Crystal record: Ti4RuNi3Si4 (Pm)

Ti4RuNi3Si4 was derived from Ti4IrNi3Si4 (Pm; itself made from TiNiSi by substitution) by replacing Ir by Ru.

How was it computed?
We optimised the atoms and lattice with plane-wave r2SCAN in our DFT code, keeping the symmetry. We then ran optB86b-vdW (VASP) on the result. For comparison we relaxed it with the machine-learned potential MACE-MPA-0.

Computing times, on virtual CPUs of a shared Intel Xeon (Granite Rapids) server
Method | k-points | One run
r2SCAN (our DFT code) | 6×9×5 | 2.6 min on 6 CPUs
optB86b-vdW (VASP) | 6×9×5 | not given
r2SCAN+rVV10 (our DFT code) | 6×9×5 | 8 min on 2 CPUs
MACE-MPA-0 | n/a | under 1 s on 1 CPU
One run is the wall time to compute the 12-atom cell from scratch, at fixed geometry with those k-points, plus any analysis of its bands, orbitals and charges, which differs between methods.

The properties listed below are for a state with no moment on Ni. The density of states is a broadened average over interpolated bands, and can be 20% or more from the value at the Fermi level itself.

Where are the atoms?
data_Ti4RuNi3Si4
_symmetry_space_group_name_H-M 'Pm'
_symmetry_Int_Tables_number 6
_cell_length_a 6.189
_cell_length_b 3.667
_cell_length_c 7.055
_cell_angle_alpha 90
_cell_angle_beta 90.02
_cell_angle_gamma 90
loop_
_atom_site_label
_atom_site_fract_x
_atom_site_fract_y
_atom_site_fract_z
Si1 0.7681 0.5 0.6186
Si2 0.2256 0 0.3875
Si3 0.2663 0.5 0.8714
Si4 0.7369 0 0.1224
Ti1 0.0259 0.5 0.1809
Ti2 0.9735 0 0.8159
Ti3 0.5176 0.5 0.3185
Ti4 0.4805 0 0.6827
Ni1 0.1395 0.5 0.5621
Ni2 0.8568 0 0.44
Ni3 0.6517 0.5 0.9351
Ru1 0.3574 0 0.0649

What does the calculation predict?
Method | Formation energy (eV/atom) | Volume per atom (Å³) | Bulk modulus (GPa) | Density of states within 0.4 eV of E_F (states/eV per atom)
r2SCAN | −0.849 | 13.34 | n/a | 0.65
MACE-MPA-0 | −0.839 | 13.61 | 166 | n/a
optB86b-vdW | n/a | n/a | n/a | 0.71

It has no band gap in r2SCAN, and the states at the Fermi level are mainly Ti d and Ni d.

What is known of its stability?
At 0 K, MACE-MPA-0 finds no imaginary vibration in a supercell of 48 atoms.